Relaxed structures: Ni6AuCu2Sn3

Biaxial strain was applied to Ni6AuCu2Sn3 in the (0001) plane. Positive strain is tensile. Indices refer to the conventional cell of the ordered crystal (P-3m1). On the cubic axes of the simpler crystal in which Cu and Au aren't told apart, (0001) is of the type {111}. The atoms and the rest of the lattice relaxed, so that the only stress is the imposed one.

Ni6AuCu2Sn3 (P-3m1), relaxed in LAK (VASP):
{"group": "P-3m1", "cell": {"a": 4.295, "c": 10.653}, "sites": [["Au", "1a", 0, 0, 0], ["Cu", "2d", "1/3", "2/3", 0.6624], ["Ni", "2c", 0, 0, 0.2581], ["Ni", "2d", "1/3", "2/3", 0.4191], ["Ni", "2d", "1/3", "2/3", 0.9037], ["Sn", "1b", 0, 0, 0.5], ["Sn", "2d", "1/3", "2/3", 0.1743]]}

Ni6AuCu2Sn3 (P-3m1), -1% biaxial strain in the (0001) plane, relaxed in PBEsol (VASP):
{"group": "P-3m1", "cell": {"a": 4.169, "c": 10.482}, "sites": [["Au", "1a", 0, 0, 0], ["Cu", "2d", "1/3", "2/3", 0.6613], ["Ni", "2c", 0, 0, 0.2579], ["Ni", "2d", "1/3", "2/3", 0.4173], ["Ni", "2d", "1/3", "2/3", 0.903], ["Sn", "1b", 0, 0, 0.5], ["Sn", "2d", "1/3", "2/3", 0.173]]}

Ni6AuCu2Sn3 (P-3m1), +1% biaxial strain in the (0001) plane, relaxed in PBEsol (VASP):
{"group": "P-3m1", "cell": {"a": 4.253, "c": 10.327}, "sites": [["Au", "1a", 0, 0, 0], ["Cu", "2d", "1/3", "2/3", 0.6628], ["Ni", "2c", 0, 0, 0.2564], ["Ni", "2d", "1/3", "2/3", 0.4186], ["Ni", "2d", "1/3", "2/3", 0.9065], ["Sn", "1b", 0, 0, 0.5], ["Sn", "2d", "1/3", "2/3", 0.1721]]}

Ni6AuCu2Sn3 (P-3m1), +2% biaxial strain in the (0001) plane, relaxed in PBEsol (VASP):
{"group": "P-3m1", "cell": {"a": 4.295, "c": 10.263}, "sites": [["Au", "1a", 0, 0, 0], ["Cu", "2d", "1/3", "2/3", 0.6636], ["Ni", "2c", 0, 0, 0.2559], ["Ni", "2d", "1/3", "2/3", 0.4192], ["Ni", "2d", "1/3", "2/3", 0.9081], ["Sn", "1b", 0, 0, 0.5], ["Sn", "2d", "1/3", "2/3", 0.1719]]}

Ni6AuCu2Sn3 (P-3m1), +2% biaxial strain in the (0001) plane, relaxed in LAK (VASP):
{"group": "P-3m1", "cell": {"a": 4.381, "c": 10.517}, "sites": [["Au", "1a", 0, 0, 0], ["Cu", "2d", "1/3", "2/3", 0.6637], ["Ni", "2c", 0, 0, 0.2565], ["Ni", "2d", "1/3", "2/3", 0.419], ["Ni", "2d", "1/3", "2/3", 0.9077], ["Sn", "1b", 0, 0, 0.5], ["Sn", "2d", "1/3", "2/3", 0.173]]}

Ni6AuCu2Sn3 (P-3m1), +2% biaxial strain in the (0001) plane, other dimensions held, relaxed in PBEsol (VASP):
{"group": "P-3m1", "cell": {"a": 4.295, "c": 10.399}, "sites": [["Au", "1a", 0, 0, 0], ["Cu", "2d", "1/3", "2/3", 0.6629], ["Ni", "2c", 0, 0, 0.2563], ["Ni", "2d", "1/3", "2/3", 0.4187], ["Ni", "2d", "1/3", "2/3", 0.9067], ["Sn", "1b", 0, 0, 0.5], ["Sn", "2d", "1/3", "2/3", 0.1721]]}
